Crystal record: BeAg2SiTe4 (I-4)

The starting structure is a calculated one from the Alexandria database (agm004786091).

We optimised the atoms and lattice with plane-wave HSE06 in our DFT code, keeping the symmetry. We then ran SCAN (VASP) on the result. For comparison we relaxed it with r2SCAN (our DFT code) and the machine-learned potential PET-OMAD-S.

Computing times, on virtual CPUs of a shared AMD EPYC server
Method | k-points | One run
HSE06 (our DFT code) | 6×6×6 | 1.8 min on 8 CPUs
HSE06 (VASP) | 3×3×3 | not given
r2SCAN (our DFT code) | 6×6×6 | 1.9 min on 1 CPU
SCAN (VASP) | 6×6×6 | not given
TASK (VASP) | 6×6×6 | not given
DD-r2SCANH (our DFT code) | 3×3×3 | 67 s on 2 CPUs
PET-OMAD-S | n/a | under 1 s on 1 CPU
One run is the wall time to compute the 8-atom cell from scratch, at fixed geometry with those k-points, plus any analysis of its bands, orbitals and charges, which differs between methods. One run of DD-r2SCANH (our DFT code) leaves out the run for its permittivity. Semilocal runs correct the energies, forces and stresses of HSE06 (VASP) for a coarse k-mesh, and a single run's time leaves them out.

Spin-orbit coupling is left out of the properties listed below, though the crystal holds Te.

data_BeAg2SiTe4
_symmetry_space_group_name_H-M 'I-4'
_symmetry_Int_Tables_number 82
_cell_length_a 6.263
_cell_length_b 6.263
_cell_length_c 11.443
_cell_angle_alpha 90
_cell_angle_beta 90
_cell_angle_gamma 90
loop_
_atom_site_label
_atom_site_fract_x
_atom_site_fract_y
_atom_site_fract_z
Be1 0 0 0.5
Si1 0 0.5 0.25
Ag1 0 0 0
Ag2 0.5 0 0.25
Te1 0.2085 0.2462 0.3792

Be has 4 Te at 2.45 Å; Si has 4 Te at 2.53 Å; Ag has 4 Te at 2.79 to 2.81 Å.

At 0 K, HSE06 finds no imaginary vibration at the zone centre.

Band gap (eV): HSE06 gives 1.77, r2SCAN gives 1.27, SCAN gives 1.28
Formation energy (eV/atom): HSE06 gives −0.258, r2SCAN gives −0.202, PET-OMAD-S gives −0.102
Volume per atom (Å³): HSE06 gives 28.05, r2SCAN gives 28.07, PET-OMAD-S gives 27.34
Bulk modulus (GPa): PET-OMAD-S gives 51
Harmonic-mean electron mass (m_e): r2SCAN gives 0.306
Harmonic-mean hole mass (m_e): r2SCAN gives 0.27, SCAN gives 0.26
Shear modulus (GPa): PET-OMAD-S gives 19
Debye temperature from elasticity (K): PET-OMAD-S gives 199

In HSE06 the gap is indirect; the valence edge is mainly Te p.